BaCaAu2P2 (P-3m1)

This crystal was built from BaCaAg2P2 (P-3m1) by replacing Ag by Au.

How was it computed?
r2SCAN: meta-GGA DFT (VASP), gave the structure
PBEsol: plane-wave DFT (Quantum ESPRESSO), relaxed for itself
PET-OMAD-S: machine-learned potential, relaxed for itself
M05: hybrid DFT (VASP), at the r2SCAN geometry

Computing times, on virtual CPUs of a shared Intel Xeon server
Method | k-points | One run
r2SCAN (VASP) | 7×7×3 | not given
r2SCAN (GPAW) | 7×7×3 | not given
PBEsol (Quantum ESPRESSO) | 7×7×3 | 8 min on 1 CPU
HLE17 (VASP) | 7×7×3 | not given
TPSS (Quantum ESPRESSO) | 7×7×3 | 8.1 min on 2 CPUs
HSE06 (VASP) | 4×4×2 | not given
M05 (VASP) | 4×4×2 | not given
PET-OMAD-S | n/a | under 1 s on 1 CPU
One run is the wall time to compute the 6-atom cell from scratch, at fixed geometry with those k-points, plus any analysis of its bands, orbitals and charges, which differs between methods.

The formation energy's elemental references include orthorhombic P. M05 is a global hybrid meta-GGA of the Minnesota family, with many parameters that were fitted to molecules. M05 typically makes a semiconductor's gap 0.8 eV too wide.

Where are the atoms?
The crystal is trigonal (P-3m1). Its primitive cell in extended XYZ format, in Å:
6
Lattice="4.3435 0 0 -2.1717 3.7616 0 0 0 8.492" pbc="T T T"
P 0 2.508 6.213
P 2.172 1.254 2.279
Ca 0 0 4.246
Au 0 2.508 2.367
Au 2.172 1.254 6.125
Ba 0 0 0

What does the calculation predict?
Property | Method and value
Band gap (eV) | r2SCAN gives 0.00, PBEsol gives 0.00, M05 gives 0.63
Formation energy (eV/atom) | r2SCAN gives −1.028, PBEsol gives −0.927, PET-OMAD-S gives −0.918
Volume per atom (Å³) | r2SCAN gives 23.12, PBEsol gives 22.39, PET-OMAD-S gives 22.43
Bulk modulus (GPa) | PBEsol gives 72, PET-OMAD-S gives 69
Shear modulus (GPa) | PBEsol gives 40, PET-OMAD-S gives 39
Debye temperature from elasticity (K) | PBEsol gives 265, PET-OMAD-S gives 262
Highest TO phonon at Γ (cm⁻¹) | PBEsol gives 238, PET-OMAD-S gives 236

It has no band gap in r2SCAN.

What is known of its stability?
At 0 K, PBEsol finds no imaginary vibration at the zone centre.